Relaxed structures: Be3MnCoZn3

In Be3MnCoZn3, a fraction x of the Mn atoms was replaced by Fe. Every composition used one cell of 16 atoms with 2 of these sites, and the atoms and the lattice relaxed.

Be3FeCoZn3 (P-4m2), spin-polarized, relaxed in LDA (VASP):
{"group": "P-4m2", "cell": {"a": 3.443, "c": 6.858}, "sites": [["Be", "1b", 0.5, 0.5, 0], ["Be", "2g", 0, 0.5, 0.2344], ["Co", "1a", 0, 0, 0], ["Fe", "1d", 0, 0, 0.5], ["Zn", "1c", 0.5, 0.5, 0.5], ["Zn", "2g", 0, 0.5, 0.7622]]}
